Relaxed structures: K2LiFeF6

One point defect at a time was put into K2LiFeF6: K vacancy; Li interstitial; F interstitial. The perfect cell has 30 atoms. Its lattice was held, and the atoms relaxed.

A neutral K vacancy in K2LiFeF6 (Fm-3m), 30-atom cell, spin-polarized, relaxed in r2SCAN:
{"group": "I-4m2", "cell": {"a": 5.645, "c": 23.952}, "sites": [["F", "4e", 0, 0, 0.0858], ["F", "4e", 0, 0, 0.2477], ["F", "4e", 0, 0, 0.4192], ["F", "8g", 0.2423, 0.2423, 0.5], ["F", "16j", 0.2308, 0.2395, 0.165], ["Fe", "2b", 0, 0, 0.5], ["Fe", "4e", 0, 0, 0.1684], ["K", "2c", 0, 0.5, 0.25], ["K", "4f", 0, 0.5, 0.0821], ["K", "4f", 0, 0.5, 0.585], ["Li", "2a", 0, 0, 0], ["Li", "4e", 0, 0, 0.3277]]}

A neutral K vacancy in K2LiFeF6 (Fm-3m), 30-atom cell, spin-polarized, relaxed in PBEsol:
{"group": "I-4m2", "cell": {"a": 5.654, "c": 23.989}, "sites": [["F", "4e", 0, 0, 0.0862], ["F", "4e", 0, 0, 0.2462], ["F", "4e", 0, 0, 0.4206], ["F", "8g", 0.2419, 0.2419, 0.5], ["F", "16j", 0.2325, 0.2422, 0.1645], ["Fe", "2b", 0, 0, 0.5], ["Fe", "4e", 0, 0, 0.1679], ["K", "2c", 0, 0.5, 0.25], ["K", "4f", 0, 0.5, 0.0831], ["K", "4f", 0, 0.5, 0.5864], ["Li", "2a", 0, 0, 0], ["Li", "4e", 0, 0, 0.3272]]}

A neutral Li interstitial in K2LiFeF6 (Fm-3m), 30-atom cell, spin-polarized, relaxed in r2SCAN:
31
Lattice="3.9919 0 3.9919 3.9919 0 -3.9919 0 11.9758 3.9919" pbc="T T T"
F 4.325 4.136 -1.891
Li 5.516 3.368 -0.869
F 4.34 2.023 -0.158
F 1.973 3.953 -0.209
F 4.13 9.973 -0.033
Fe 4.081 8.041 0.063
F 4.005 6.066 0.178
Li 3.694 4.229 0.384
F 6.011 4.114 0.601
K 2.193 1.595 1.659
F 4.191 0.034 1.856
F 4.177 11.936 1.942
K 6.123 1.918 2.034
F 4.092 8.068 2.002
K 2.114 9.993 1.989
K 6.146 9.952 1.962
K 6.082 6.149 2.125
K 2.034 6.238 2.076
F 3.28 3.888 2.228
F 2.226 11.948 3.833
Li 0.101 11.918 3.926
Fe 4.215 11.927 3.886
F 6.158 11.946 3.877
F 4.06 5.973 3.992
F 2.045 8.002 4.047
Li 4.087 8.038 4.018
F 4.135 9.992 4.001
F 4.006 2.091 4.07
Fe 4.026 4.046 4.126
F 6.118 8.044 4.051
F 4.068 7.984 6.095

A neutral Li interstitial in K2LiFeF6 (Fm-3m), 30-atom cell, spin-polarized, relaxed in PBEsol:
31
Lattice="3.9982 0 3.9982 3.9982 0 -3.9982 0 11.9947 3.9982" pbc="T T T"
F 4.333 4.171 -1.902
Li 5.528 3.402 -0.873
F 4.354 2.031 -0.174
F 1.959 3.954 -0.221
F 4.142 9.985 -0.05
Fe 4.086 8.049 0.064
F 4.001 6.067 0.197
Li 3.671 4.237 0.403
F 6.034 4.117 0.622
K 2.2 1.572 1.666
F 4.21 0.05 1.855
F 4.192 11.943 1.939
K 6.141 1.915 2.03
F 4.097 8.09 2.011
K 6.153 9.949 1.967
K 2.12 10.005 1.991
K 6.09 6.167 2.128
K 2.04 6.27 2.085
F 3.259 3.88 2.244
F 2.24 11.977 3.828
Li 0.107 11.922 3.928
Fe 4.228 11.95 3.887
F 6.171 11.967 3.872
F 4.064 5.964 3.973
Li 4.094 8.055 4.026
F 4.141 10.02 4.02
F 4.018 2.106 4.1
Fe 4.03 4.049 4.14
F 2.051 8.009 4.057
F 6.121 8.054 4.059
F 4.07 7.981 6.099

A neutral F interstitial in K2LiFeF6 (Fm-3m), 30-atom cell, spin-polarized, relaxed in r2SCAN:
31
Lattice="3.9919 0 3.9919 3.9919 0 -3.9919 0 11.9758 3.9919" pbc="T T T"
F 3.701 3.992 -2.202
Li 7.906 0 0
F 3.781 1.881 0
F 6.028 2.909 0
F 1.542 3.989 0
Li 4.431 4.004 0
F 6.035 5.086 0
F 3.783 6.096 0
Fe 3.955 8.033 0
F 3.961 9.957 0
K 1.917 1.798 1.831
K 1.923 6.187 1.83
F 3.942 8.034 1.936
K 1.95 9.979 1.995
K 5.942 9.979 1.997
F 3.939 11.923 2.056
K 5.909 1.798 2.161
F 3.701 3.992 2.202
K 5.915 6.187 2.162
F 4.159 1.971 3.992
Fe 3.665 3.994 3.992
F 4.168 6.012 3.992
F 1.887 8.014 3.992
Li 3.917 7.98 3.992
F 6.006 8.133 3.992
F 3.96 10.002 3.992
F 2.01 11.825 3.992
Fe 3.951 11.924 3.992
F 5.876 11.944 3.992
F 3.939 11.923 5.928
F 3.942 8.034 6.048

A neutral F interstitial in K2LiFeF6 (Fm-3m), 30-atom cell, spin-polarized, relaxed in PBEsol:
31
Lattice="3.9982 0 3.9982 3.9982 0 -3.9982 0 11.9947 3.9982" pbc="T T T"
F 3.717 3.999 -2.175
Li 7.908 0.03 0
F 3.788 1.829 0
F 6.022 2.905 0
F 1.556 3.993 0
Li 4.466 4.024 0
F 6.041 5.106 0
F 3.791 6.153 0
Fe 3.957 8.058 0
F 3.966 9.967 0
K 1.923 1.827 1.825
K 1.929 6.17 1.822
F 3.946 8.059 1.938
K 1.948 9.995 1.998
K 5.947 9.995 2
F 3.941 11.927 2.061
K 5.921 1.827 2.173
F 3.717 3.999 2.175
K 5.927 6.17 2.176
F 4.168 1.955 3.998
Fe 3.676 3.998 3.998
F 4.185 6.045 3.998
F 1.876 8.049 3.998
Li 3.914 7.96 3.998
F 6.022 8.165 3.998
F 3.964 10.024 3.998
F 2.018 11.825 3.998
Fe 3.951 11.93 3.998
F 5.87 11.938 3.998
F 3.941 11.927 5.936
F 3.946 8.059 6.059
